Relaxed structures: LuLaTe6

One point defect at a time was put into a sheet of LuLaTe6: Te vacancy (next to 4 La and 1 Lu); Te vacancy (next to 2 Lu and 4 Te); La vacancy. The perfect cell has 32 atoms. Its lattice was held, and the atoms relaxed.

A sheet of LuLaTe6, relaxed in PBE (VASP):
32
Lattice="8.7353 0 0 0 8.7353 0 0 0 22.1862" pbc="T T F"
Te 2.184 0 6.438
Te 6.551 0 6.438
Te 0 2.184 6.438
Te 4.368 2.184 6.438
Te 2.184 4.368 6.438
Te 6.551 4.368 6.438
Te 0 6.551 6.438
Te 4.368 6.551 6.438
La 0 0 9.065
La 4.368 0 9.065
La 0 4.368 9.065
La 4.368 4.368 9.065
Te 2.184 2.184 10.101
Te 6.551 2.184 10.101
Te 2.184 6.551 10.101
Te 6.551 6.551 10.101
Te 0 0 12.407
Te 4.368 0 12.407
Te 0 4.368 12.407
Te 4.368 4.368 12.407
Lu 2.184 2.184 13.271
Lu 6.551 2.184 13.271
Lu 2.184 6.551 13.271
Lu 6.551 6.551 13.271
Te 2.184 0 15.745
Te 6.551 0 15.745
Te 0 2.184 15.745
Te 4.368 2.184 15.745
Te 2.184 4.368 15.745
Te 6.551 4.368 15.745
Te 0 6.551 15.745
Te 4.368 6.551 15.745

A neutral Te vacancy (next to 4 La and 1 Lu) in a sheet of LuLaTe6, 32-atom cell, relaxed in PBE (VASP):
31
Lattice="8.7353 0 0 0 8.7353 0 0 0 22.1862" pbc="T T F"
Te 6.551 4.378 6.452
Te 4.378 6.551 6.452
Te 8.725 6.551 6.452
Te 6.551 8.725 6.452
Te 2.184 0.001 6.562
Te 0.001 2.184 6.562
Te 4.367 2.184 6.562
Te 2.184 4.367 6.562
La 4.428 4.428 9.028
La 8.675 4.428 9.028
La 4.428 8.675 9.028
La 8.675 8.675 9.028
Te 6.551 2.184 10.09
Te 2.184 6.551 10.09
Te 6.551 6.551 10.104
Te 0.105 0.105 12.33
Te 4.263 0.105 12.33
Te 0.105 4.263 12.33
Te 4.263 4.263 12.33
Lu 6.551 6.551 13.234
Lu 6.551 2.184 13.264
Lu 2.184 6.551 13.264
Lu 2.184 2.184 13.517
Te 6.551 0.004 15.627
Te 6.551 4.364 15.627
Te 0.004 6.551 15.627
Te 4.364 6.551 15.627
Te 4.378 2.184 15.791
Te 8.725 2.184 15.791
Te 2.184 4.378 15.791
Te 2.184 8.725 15.791

A neutral Te vacancy (next to 2 Lu and 4 Te) in a sheet of LuLaTe6, 32-atom cell, relaxed in PBE (VASP):
31
Lattice="8.7353 0 0 0 8.7353 0 0 0 22.1862" pbc="T T F"
Te 2.184 4.368 6.441
Te 6.551 4.368 6.436
Te 2.184 0 6.463
Te 6.551 0 6.465
Te 0 2.181 6.452
Te 4.368 2.181 6.452
Te 0 6.555 6.452
Te 4.368 6.555 6.452
La 0.004 0 9.086
La 4.363 0 9.086
La 4.38 4.368 9.056
La 8.723 4.368 9.056
Te 2.184 2.203 10.092
Te 6.551 2.162 10.131
Te 2.184 6.532 10.092
Te 6.551 6.574 10.131
Te 4.404 4.368 12.381
Te 8.699 4.368 12.381
Te 0.075 0 12.481
Te 4.292 0 12.481
Lu 2.184 2.325 13.227
Lu 2.184 6.41 13.227
Lu 6.551 2.166 13.31
Lu 6.551 6.57 13.31
Te 0.014 2.167 15.676
Te 4.353 2.167 15.676
Te 2.184 4.368 15.735
Te 0.014 6.569 15.676
Te 4.353 6.569 15.676
Te 6.551 0 15.751
Te 6.551 4.368 15.811

A neutral La vacancy in a sheet of LuLaTe6, 32-atom cell, relaxed in PBE (VASP):
31
Lattice="8.7353 0 0 0 8.7353 0 0 0 22.1862" pbc="T T F"
Te 4.368 2.155 6.409
Te 2.155 4.368 6.409
Te 6.58 4.368 6.409
Te 4.368 6.58 6.409
Te 2.177 0 6.514
Te 6.558 0 6.514
Te 0 2.177 6.514
Te 0 6.558 6.514
La 4.368 0 9.084
La 0 4.368 9.084
La 4.368 4.368 9.085
Te 2.179 2.179 10.13
Te 6.556 2.179 10.13
Te 2.179 6.556 10.13
Te 6.556 6.556 10.13
Te 0 0 12.396
Te 4.368 0 12.398
Te 0 4.368 12.398
Te 4.368 4.368 12.403
Lu 2.176 2.176 13.23
Lu 6.559 2.176 13.23
Lu 2.176 6.559 13.23
Lu 6.559 6.559 13.23
Te 2.188 0 15.714
Te 6.548 0 15.714
Te 0 2.188 15.714
Te 4.368 2.18 15.727
Te 2.18 4.368 15.727
Te 6.555 4.368 15.727
Te 0 6.548 15.714
Te 4.368 6.555 15.727
